Relaxed structures: WSe2

Biaxial strain was applied to a sheet of WSe2 in its plane. Positive strain is tensile. Only the atoms relaxed in the strained cells.

A sheet of WSe2, relaxed in PBE (GPAW):
6
Lattice="5.9494 0 0 0 3.3043 0 0 0 16.7773" pbc="T T F"
Se 0.713 0 6.498
Se 3.737 1.652 6.986
W 0.092 1.652 8.308
W 2.349 0 8.468
Se 4.654 0 9.791
Se 1.728 1.652 10.279

A sheet of WSe2, -1.2% biaxial strain in its plane, relaxed in PBE (GPAW):
6
Lattice="5.8785 0 0 0 3.2647 0 0 0 16.7773" pbc="T T F"
Se 0.707 0 6.486
Se 3.7 1.632 6.962
W 0.085 1.632 8.311
W 2.327 0 8.466
Se 4.591 0 9.815
Se 1.705 1.632 10.291

A sheet of WSe2, +1.2% biaxial strain in its plane, relaxed in PBE (GPAW):
6
Lattice="6.0213 0 0 0 3.344 0 0 0 16.7773" pbc="T T F"
Se 0.719 0 6.51
Se 3.778 1.672 7.007
W 0.098 1.672 8.308
W 2.372 0 8.469
Se 4.714 0 9.77
Se 1.751 1.672 10.266

A sheet of WSe2, +2.4% biaxial strain in its plane, relaxed in PBE (GPAW):
6
Lattice="6.0927 0 0 0 3.3836 0 0 0 16.7773" pbc="T T F"
Se 0.726 0 6.523
Se 3.818 1.692 7.027
W 0.104 1.692 8.308
W 2.396 0 8.469
Se 4.775 0 9.75
Se 1.774 1.692 10.254
